Relaxed structures: NaNO2

In NaNO2, a fraction x of the N atoms was replaced by P. Every composition used one cell of 12 atoms with 3 of these sites, and the atoms and the lattice relaxed.

NaNO2 (Imm2), relaxed in PBE+D3(BJ) (CP2K):
{"group": "Imm2", "cell": {"a": 3.549, "b": 5.437, "c": 5.545}, "sites": [["N", "2a", 0, 0, 0.8758], ["Na", "2a", 0, 0, 0.4107], ["O", "4d", 0, 0.1968, 0.0012]]}

Na3PN2O6 (Imm2), relaxed in PBE+D3(BJ) (CP2K):
{"group": "Imm2", "cell": {"a": 5.605, "b": 10.53, "c": 5.795}, "sites": [["N", "4d", 0, 0.327, 0.8847], ["Na", "2a", 0, 0, 0.3665], ["Na", "4d", 0, 0.3324, 0.4217], ["O", "4c", 0.2255, 0, 0.0063], ["O", "8e", 0.1914, 0.3316, 0.0041], ["P", "2a", 0, 0, 0.8587]]}

NaPO2 (Imm2), relaxed in PBEsol (VASP):
{"group": "Imm2", "cell": {"a": 3.446, "b": 5.805, "c": 6.143}, "sites": [["Na", "2a", 0, 0, 0.6081], ["O", "4d", 0, 0.2192, 0.9888], ["P", "2a", 0, 0, 0.1254]]}

NaPO2 (Imm2), relaxed in PBE+D3(BJ) (CP2K):
{"group": "Imm2", "cell": {"a": 3.463, "b": 5.833, "c": 6.129}, "sites": [["Na", "2a", 0, 0, 0.6113], ["O", "4d", 0, 0.2194, 0.9875], ["P", "2a", 0, 0, 0.1248]]}
